Relaxed structures: AgAlS2

In AgAlS2, every Ag atom was replaced by Li, Na or Cu. Each began in the structure of AgAlS2, and the atoms and the lattice relaxed within its symmetry.

AgAlS2 (R-3m), relaxed in HSE06 (our DFT code):
{"group": "R-3m", "cell": {"a": 3.54, "c": 21.847}, "sites": [["Ag", "3a", 0, 0, 0], ["Al", "3b", 0, 0, 0.5], ["S", "6c", 0, 0, 0.1083]]}

AgAlS2 (R-3m), relaxed in PBEsol (VASP):
{"group": "R-3m", "cell": {"a": 3.509, "c": 21.67}, "sites": [["Ag", "3a", 0, 0, 0], ["Al", "3b", 0, 0, 0.5], ["S", "6c", 0, 0, 0.1074]]}

AgAlS2 (R-3m), relaxed in PBEsol+U (our DFT code):
{"group": "R-3m", "cell": {"a": 3.51, "c": 21.674}, "sites": [["Ag", "3a", 0, 0, 0], ["Al", "3b", 0, 0, 0.5], ["S", "6c", 0, 0, 0.1075]]}

LiAlS2 (R-3m), unstable to distortion according to a learned potential, relaxed in HSE06 (our DFT code):
{"group": "R-3m", "cell": {"a": 3.556, "c": 21.181}, "sites": [["Al", "3b", 0, 0, 0.5], ["Li", "3a", 0, 0, 0], ["S", "6c", 0, 0, 0.1058]]}

LiAlS2 (R-3m), unstable to distortion according to a learned potential, relaxed in PBEsol (VASP):
{"group": "R-3m", "cell": {"a": 3.54, "c": 21.262}, "sites": [["Al", "3b", 0, 0, 0.5], ["Li", "3a", 0, 0, 0], ["S", "6c", 0, 0, 0.1057]]}

LiAlS2 (R-3m), unstable to distortion according to a learned potential, relaxed in PBEsol+U (our DFT code):
{"group": "R-3m", "cell": {"a": 3.542, "c": 21.243}, "sites": [["Al", "3b", 0, 0, 0.5], ["Li", "3a", 0, 0, 0], ["S", "6c", 0, 0, 0.1057]]}

NaAlS2 (R-3m), unstable to distortion according to a learned potential, relaxed in HSE06 (our DFT code):
{"group": "R-3m", "cell": {"a": 3.582, "c": 23.013}, "sites": [["Al", "3b", 0, 0, 0.5], ["Na", "3a", 0, 0, 0], ["S", "6c", 0, 0, 0.1109]]}

NaAlS2 (R-3m), unstable to distortion according to a learned potential, relaxed in PBEsol (VASP):
{"group": "R-3m", "cell": {"a": 3.568, "c": 23.069}, "sites": [["Al", "3b", 0, 0, 0.5], ["Na", "3a", 0, 0, 0], ["S", "6c", 0, 0, 0.1109]]}

NaAlS2 (R-3m), unstable to distortion according to a learned potential, relaxed in PBEsol+U (our DFT code):
{"group": "R-3m", "cell": {"a": 3.569, "c": 23.051}, "sites": [["Al", "3b", 0, 0, 0.5], ["Na", "3a", 0, 0, 0], ["S", "6c", 0, 0, 0.1108]]}

CuAlS2 (R-3m), relaxed in PBEsol+U (our DFT code):
{"group": "R-3m", "cell": {"a": 3.52, "c": 20.521}, "sites": [["Al", "3b", 0, 0, 0.5], ["Cu", "3a", 0, 0, 0], ["S", "6c", 0, 0, 0.1043]]}

NaAlS2 (R-3m), held on the lattice of AgAlS2, relaxed in HSE06 (our DFT code):
{"group": "R-3m", "cell": {"a": 3.54, "c": 21.847}, "sites": [["Al", "3b", 0, 0, 0.5], ["Na", "3a", 0, 0, 0], ["S", "6c", 0, 0, 0.1102]]}

NaAlS2 (R-3m), held on the lattice of AgAlS2, relaxed in PBEsol (VASP):
{"group": "R-3m", "cell": {"a": 3.509, "c": 21.67}, "sites": [["Al", "3b", 0, 0, 0.5], ["Na", "3a", 0, 0, 0], ["S", "6c", 0, 0, 0.11]]}

NaAlS2 (R-3m), held on the lattice of AgAlS2, relaxed in PBEsol+U (our DFT code):
{"group": "R-3m", "cell": {"a": 3.51, "c": 21.675}, "sites": [["Al", "3b", 0, 0, 0.5], ["Na", "3a", 0, 0, 0], ["S", "6c", 0, 0, 0.1099]]}
